Relaxed structures: Ge4Si

Films of Ge4Si with (100) faces were cut to different thicknesses. Hydrogen caps every broken bond. Indices refer to the conventional cell of the ordered crystal (C2/m). On the cubic axes of the simpler crystal in which Si and Ge aren't told apart, (100) is of the type {211}. The in-plane lattice was held at the bulk's, and all atoms relaxed.

The (100) surface of Ge4Si (C2/m), 5.8 Å film, hydrogen-capped, relaxed in PBE (GPAW):
18
Lattice="9.8727 0 0 0 4.036 0 0 0 20.6725" pbc="T T F"
H 3.144 2.018 6.56
H 6.686 0.794 7.246
H 6.686 3.242 7.246
H 9.801 0 7.828
Ge 3.68 2.018 8.035
Ge 6.142 2.018 8.025
Si 0.43 0 9.25
Ge 2.849 0 9.186
Ge 6.991 2.018 10.338
Ge 9.484 2.018 10.335
Si 6.173 0 11.423
Ge 3.754 0 11.486
Ge 0.461 2.018 12.647
Ge 2.923 2.018 12.638
H 6.675 0 12.844
H 9.79 0.794 13.427
H 9.79 3.242 13.427
H 3.459 2.018 14.112

The (100) surface of Ge4Si (C2/m), 11.6 Å film, hydrogen-capped, relaxed in PBE (GPAW):
28
Lattice="9.8727 0 0 0 4.036 0 0 0 26.4862" pbc="T T F"
H 3.141 2.018 6.572
H 6.692 0.793 7.267
H 6.692 3.243 7.267
H 9.816 0 7.807
Ge 3.68 2.018 8.047
Ge 6.14 2.018 8.041
Si 0.427 0 9.235
Ge 2.846 0 9.197
Ge 9.484 2.018 10.324
Ge 6.988 2.018 10.363
Ge 3.754 0 11.51
Si 6.186 0 11.485
Ge 0.441 2.018 12.662
Ge 2.932 2.018 12.705
Ge 6.973 0 13.781
Ge 9.464 0 13.824
Si 3.719 2.018 15.002
Ge 6.151 2.018 14.977
Ge 2.917 0 16.123
Ge 0.421 0 16.162
Ge 7.059 2.018 17.289
Si 9.478 2.018 17.251
Ge 3.765 0 18.445
Ge 6.225 0 18.44
H 0.089 2.018 18.68
H 3.213 1.225 19.22
H 3.213 2.811 19.22
H 6.764 0 19.915

The (100) surface of Ge4Si (C2/m), 17.4 Å film, hydrogen-capped, relaxed in PBE (GPAW):
38
Lattice="9.8727 0 0 0 4.036 0 0 0 32.3" pbc="T T F"
H 3.146 2.018 6.567
H 6.695 0.793 7.272
H 6.695 3.243 7.272
H 9.812 0 7.81
Ge 3.68 2.018 8.044
Ge 6.141 2.018 8.045
Si 0.427 0 9.238
Ge 2.846 0 9.194
Ge 9.484 2.018 10.327
Ge 6.988 2.018 10.368
Ge 3.754 0 11.507
Si 6.185 0 11.49
Ge 0.441 2.018 12.667
Ge 2.932 2.018 12.702
Ge 6.972 0 13.79
Ge 9.462 0 13.83
Si 3.717 2.018 15
Ge 6.148 2.018 14.987
Ge 2.916 0 16.122
Ge 0.417 0 16.178
Ge 7.058 2.018 17.313
Si 9.489 2.018 17.3
Ge 3.744 0 18.47
Ge 6.235 0 18.51
Ge 0.402 2.018 19.598
Ge 2.892 2.018 19.633
Si 7.021 0 20.81
Ge 9.453 0 20.793
Ge 6.218 2.018 21.932
Ge 3.722 2.018 21.973
Ge 0.487 0 23.106
Si 2.906 0 23.062
Ge 7.065 2.018 24.255
Ge 9.526 2.018 24.256
H 3.395 0 24.49
H 6.511 0.793 25.028
H 6.511 3.243 25.028
H 0.187 2.018 25.733
